Monoclinic La3GaB from first principles

This crystal was derived from La3GaC (C2/m) by replacing C by B.

VASP relaxed the cell in r2SCAN, with PBE PAW potentials (B, Ga_d, La), a 520 eV cutoff, Gaussian smearing of 0.1 eV. That geometry also served for TM (VASP). A copy was also relaxed with PBEsol (VASP).

Computing times, on virtual CPUs of a shared Intel Xeon server
Method | k-points | One run
r2SCAN (VASP) | 8×8×4 | 3.5 min on 16 CPUs
PBEsol (VASP) | 8×8×4 | 4.5 min on 8 CPUs
TM (VASP) | 8×8×4 | 46 min on 8 CPUs
One run is the wall time to compute the 10-atom cell from scratch, at fixed geometry with those k-points, plus any analysis of its bands, orbitals and charges, which differs between methods.

The cell's proportions changed by 71% as it relaxed. TM is Tao and Mo's meta-GGA, which comes from an expansion of the density matrix. The density of states is a broadened average over interpolated bands, and can be 20% or more from the value at the Fermi level itself.

Formation energy (eV/atom): r2SCAN gives −0.228, PBEsol gives −0.150
Volume per atom (Å³): r2SCAN gives 26.63, PBEsol gives 24.70
Density of states within 0.4 eV of E_F (states/eV per atom): r2SCAN gives 0.75, PBEsol gives 0.84, TM gives 0.85

It has no band gap in r2SCAN. The machine-learned potential SevenNet-0 has no result, as it relaxes the crystal to another structure.

The crystal is monoclinic, C2/m (No. 12), with a = 15.794 Å, b = 4.822 Å, c = 6.994 Å, β = 90.7°. Its sites are B 4i (0.2048, 0, 0.176); Ga 4i (0.4190, 0, 0.439); La 4i (0.0407, 0, 0.293), 4i (0.2322, 0, 0.653), 4i (0.3536, 0, 0.003).